TiVC (I41md)

The starting structure is that of Ti2C (Fd-3m), with 1/2 of the Ti replaced by V in one ordered arrangement.

r2SCAN: meta-GGA DFT (our DFT code), gave the structure
HSE06: hybrid DFT (our DFT code), relaxed for itself
PBEsol: plane-wave DFT (our DFT code), relaxed for itself

Computing times, on virtual CPUs of a shared AMD EPYC server
Method | k-points | One run
r2SCAN (our DFT code) | 7×7×7 | 71 s on 1 CPU
PBEsol (our DFT code) | 7×7×7 | 54 s on 1 CPU
r2SCAN-L (VASP) | 7×7×7 | not given
r2SCAN+SOC (our DFT code) | 7×7×7 | 1.7 min on 2 CPUs
HSE06 (our DFT code) | 7×7×7 | 65 s on 8 CPUs
One run is the wall time to compute the 12-atom cell from scratch, at fixed geometry with those k-points, plus any analysis of its bands, orbitals and charges, which differs between methods.

The formation energy's elemental references include diamond-cubic C. The resistivity is only the part that phonons cause in a perfect, ordered crystal, by the Boltzmann equation with harmonic phonons and no thermal expansion. In tests, half of 74 compounds measured 1.1 to 2 times r2SCAN's value, or 1.2 to 2.1 times PBEsol's, in part from their defects. A quarter measured more, carbides often several times as much, and a few about a third less than was computed. The mean over directions is the inverse of the mean conductivity, and is near a polycrystal's value. HSE06 tends to make a metal's bands too wide and its moments too large, so a GGA is often nearer to measurement.

data_TiVC
_symmetry_space_group_name_H-M 'I41md'
_symmetry_Int_Tables_number 109
_cell_length_a 6.104
_cell_length_b 6.104
_cell_length_c 7.683
_cell_angle_alpha 90
_cell_angle_beta 90
_cell_angle_gamma 90
loop_
_atom_site_label
_atom_site_fract_x
_atom_site_fract_y
_atom_site_fract_z
C1 0.2407 0 0.6198
Ti1 0 0.2658 0.1412
V1 0.2738 0 0.364

Property | r2SCAN | HSE06 | PBEsol
Formation energy (eV/atom) | −0.631 | −0.651 | −0.574
Volume per atom (Å³) | 11.93 | 11.68 | 11.68
Resistivity from phonons at 300 K (mean over directions), in μΩ cm | 60.0 | n/a | 56.0
Bulk modulus (GPa) | n/a | n/a | 180

It has no band gap in r2SCAN, and the states at the Fermi level are mainly V d and Ti d. It has none in HSE06 either.

At 0 K, r2SCAN finds no imaginary vibration in a supercell of 96 atoms.